Computed properties of C22H15Br2O6P (P1)

C22H15Br2O6P was modelled from C22H15Cl2O6P (P1) by replacing Cl by Br.

How was it computed?
Structure relaxed by rVV10 in our DFT code. Also run on that structure: the hybrid HSE06+D3(BJ) (VASP).

Computing times, on virtual CPUs of a shared AMD EPYC server
Method | k-points | One run
rVV10 (our DFT code) | 3×3×3 | 2.4 min on 1 CPU
r2SCAN+D3(BJ) (VASP) | 3×3×3 | not given
MGGAC (VASP) | 3×3×3 | not given
DD-RSH-CAM (our DFT code) | 2×2×1 | 91 s on 1 CPU
HSE06+D3(BJ) (VASP) | 2×2×2 | not given
One run is the wall time to compute the 46-atom cell from scratch, at fixed geometry with those k-points, plus any analysis of its bands, orbitals and charges, which differs between methods. One run of DD-RSH-CAM (our DFT code) leaves out the run for its permittivity. Semilocal runs correct the energies, forces and stresses of HSE06+D3(BJ) (VASP) for a coarse k-mesh, and a single run's time leaves them out.

The formation energy's elemental references include the Br2 molecule, diamond-cubic C and orthorhombic P. The HSE06+D3(BJ) k-mesh is coarse, which can put its gap about 0.05 eV off.

Where are the atoms?
The crystal is triclinic (P1). Its primitive cell in extended XYZ format, in Å:
46
Lattice="7.8947 0.0218 -0.045 -2.9044 7.7787 -0.0014 -3.085 -2.7782 8.5238" pbc="T T T"
H 3.727 0.243 5.52
H -2.545 -1.181 8.448
H 6.543 1.242 1.468
H -0.952 0.307 3.769
H 1.378 -0.167 4.538
H 2.159 6.154 0.931
H -0.657 1.441 7.913
H -1.549 1.521 5.613
H -2.762 3.568 4.802
H 3.114 2.973 2.458
H 4.002 5.192 3.033
H -2.166 6.238 1.632
H -4.403 2.265 8.154
H 2.03 5.471 4.516
H 0.494 5.151 5.429
C 2.019 0.922 1.353
C 0.723 1.217 0.928
C -0.333 1.008 1.821
C -0.108 0.507 3.11
C 1.194 0.232 3.542
C 2.254 0.45 2.657
C 3.694 0.238 2.95
C -2.019 4.547 7.992
C -1.335 3.419 8.45
C -1.18 2.335 7.576
C -1.682 2.38 6.269
C -2.362 3.513 5.813
C -2.535 4.587 6.689
C -0.334 -1.929 6.368
C 4.354 2.718 0.689
C 3.88 3.408 1.817
C 4.365 4.679 2.14
C -2.557 5.257 1.383
C 5.815 4.61 0.215
C 2.248 0.555 8.404
C 2.785 -0.122 7.197
C 1.224 4.768 4.716
O 4.453 0.449 1.882
O 4.199 -0.076 4.039
O -0.334 -1.082 7.437
O -0.86 -1.624 5.307
O 2.594 -1.318 6.964
O 3.481 0.692 6.398
P 3.546 1.072 0.377
Br 2.025 3.151 5.466
Br 0.274 4.443 3.021

What is known of its stability?
At 0 K, rVV10 finds no imaginary vibration at the zone centre.

What does the calculation predict?
Property | rVV10 | HSE06+D3(BJ)
Band gap (eV) | 3.13 | 4.34
Formation energy (eV/atom) | −0.343 | n/a
Volume per atom (Å³) | 11.36 | n/a
Bulk modulus (GPa) | 14 | n/a

In rVV10 the gap is nearly direct; the valence edge is mainly Br p and C p; the conduction edge is mainly C p. The hybrid DD-RSH-CAM in our DFT code disagrees on the band gap, giving 5.98 eV.